Relaxed structures: ZnSiN2

One point defect at a time was put into ZnSiN2: Si-on-N antisite (next to 3 Si and 1 Zn); Zn-on-Si antisite; N interstitial. The perfect cell has 28 atoms. Its lattice was held, and the atoms relaxed.

A neutral Si-on-N antisite (next to 3 Si and 1 Zn) in ZnSiN2 (R3m), 28-atom cell, relaxed in PBEsol (VASP):
{"group": "R3", "cell": {"a": 8.092, "c": 15.493}, "sites": [["N", "3a", 0, 0, 0.4555], ["N", "9b", 0.0413, 0.2259, 0.6051], ["N", "9b", 0.0427, 0.2473, 0.1282], ["N", "9b", 0.1325, 0.7162, 0.4513], ["N", "9b", 0.1426, 0.7016, 0.9372], ["Si", "3a", 0, 0, 0.5636], ["Si", "3a", 0, 0, 0.958], ["Si", "9b", 0.0399, 0.2381, 0.235], ["Si", "9b", 0.1237, 0.7198, 0.5599], ["Zn", "3a", 0, 0, 0.0979], ["Zn", "9b", 0.0472, 0.2326, 0.739], ["Zn", "9b", 0.1523, 0.7264, 0.0693]]}

A neutral Zn-on-Si antisite in ZnSiN2 (R3m), 28-atom cell, spin-polarized, relaxed in PBEsol (VASP):
{"group": "R3", "cell": {"a": 8.092, "c": 15.493}, "sites": [["N", "3a", 0, 0, 0.3664], ["N", "3a", 0, 0, 0.8733], ["N", "9b", 0.0488, 0.2375, 0.5538], ["N", "9b", 0.0539, 0.2686, 0.0379], ["N", "9b", 0.1368, 0.7077, 0.366], ["N", "9b", 0.1449, 0.7156, 0.8856], ["Si", "9b", 0.0418, 0.2376, 0.6629], ["Si", "9b", 0.1466, 0.718, 0.995], ["Zn", "3a", 0, 0, 0.5012], ["Zn", "3a", 0, 0, 0.9974], ["Zn", "9b", 0.0495, 0.2411, 0.1676], ["Zn", "9b", 0.1399, 0.7147, 0.5016]]}

A neutral N interstitial in ZnSiN2 (R3m), 28-atom cell, spin-polarized, relaxed in PBEsol (VASP):
29
Lattice="4.5877 -0.8829 -5.1644 1.5292 -4.4145 5.1644 -3.0584 -3.5316 -5.1644" pbc="T T T"
Si 1.54 -4.378 -10.239
N 1.517 -4.392 -8.574
N 2.313 -5.12 -5.839
N -0.16 -5.32 -5.672
N 1.519 -2.577 -5.705
Si 0.032 -3.551 -5.112
Si 3.037 -3.586 -5.141
Si 1.313 -6.219 -5.01
N 3.057 -3.578 -3.446
N 0.062 -3.538 -3.445
N 1.467 -6.217 -3.343
Zn -1.505 -4.402 -2.723
Zn -0.058 -7.1 -2.565
Zn 3.048 -7.056 -2.614
Zn 1.549 -4.435 -2.589
Zn 4.552 -4.444 -2.594
Zn 0.046 -1.816 -2.566
Zn 3.093 -1.826 -2.619
N -0.794 -4.245 -0.698
N 0.044 -7.072 -0.503
N 1.674 -4.412 -0.483
N 4.582 -4.42 -0.503
N -0.018 -1.683 -0.516
Si 0.21 -5.337 0.149
Si 3.111 -5.309 0.127
Si 1.44 -2.646 0.11
N 0.044 -5.346 1.815
N 3.088 -5.323 1.802
N 1.487 -2.673 1.788
